Relaxed structures: CaYCo

In CaYCo, the spins of the Co atoms were started parallel, alternating in sign from one plane of Co to the next, or absent. Indices refer to the conventional cell of the ordered crystal (Cmcm). The atoms, the lattice and the sizes of the moments relaxed in each state.

CaYCo (Cmcm), spins ferromagnetic, relaxed in PBEsol (VASP):
{"group": "Cmcm", "cell": {"a": 3.861, "b": 21.082, "c": 3.803}, "sites": [["Ca", "4c", 0, 0.1849, 0.75], ["Co", "4c", 0, 0.0295, 0.75], ["Y", "4c", 0, 0.4312, 0.75]]}

CaYCo (Cmcm), spins alternating (001) planes, relaxed in r2SCAN (VASP):
{"group": "Cmcm", "cell": {"a": 3.846, "b": 22.409, "c": 3.883}, "sites": [["Ca", "4c", 0, 0.314, 0.75], ["Co", "4c", 0, 0.4698, 0.75], ["Y", "4c", 0, 0.0698, 0.75]]}

CaYCo (Cmcm), spins alternating (001) planes, relaxed in PBEsol (VASP):
{"group": "Cmcm", "cell": {"a": 3.859, "b": 21.069, "c": 3.802}, "sites": [["Ca", "4c", 0, 0.3152, 0.25], ["Co", "4c", 0, 0.4704, 0.25], ["Y", "4c", 0, 0.0688, 0.25]]}

CaYCo (Cmcm), spins alternating (100) planes, relaxed in r2SCAN (VASP):
{"group": "Cmcm", "cell": {"a": 3.988, "b": 22.048, "c": 3.866}, "sites": [["Ca", "4c", 0, 0.1862, 0.25], ["Co", "4c", 0, 0.0254, 0.25], ["Y", "4c", 0, 0.4315, 0.25]]}

CaYCo (Cmcm), spins alternating (100) planes, relaxed in PBEsol (VASP):
{"group": "Cmcm", "cell": {"a": 3.851, "b": 21.095, "c": 3.814}, "sites": [["Ca", "4c", 0, 0.185, 0.25], ["Co", "4c", 0, 0.0294, 0.25], ["Y", "4c", 0, 0.431, 0.25]]}

CaYCo (Cmcm), no spin, relaxed in r2SCAN (VASP):
{"group": "Cmcm", "cell": {"a": 3.932, "b": 21.741, "c": 3.842}, "sites": [["Ca", "4c", 0, 0.1858, 0.25], ["Co", "4c", 0, 0.0261, 0.25], ["Y", "4c", 0, 0.4321, 0.25]]}

CaYCo (Cmcm), no spin, relaxed in PBEsol (VASP):
{"group": "Cmcm", "cell": {"a": 3.859, "b": 21.069, "c": 3.802}, "sites": [["Ca", "4c", 0, 0.1848, 0.75], ["Co", "4c", 0, 0.0296, 0.75], ["Y", "4c", 0, 0.4312, 0.75]]}
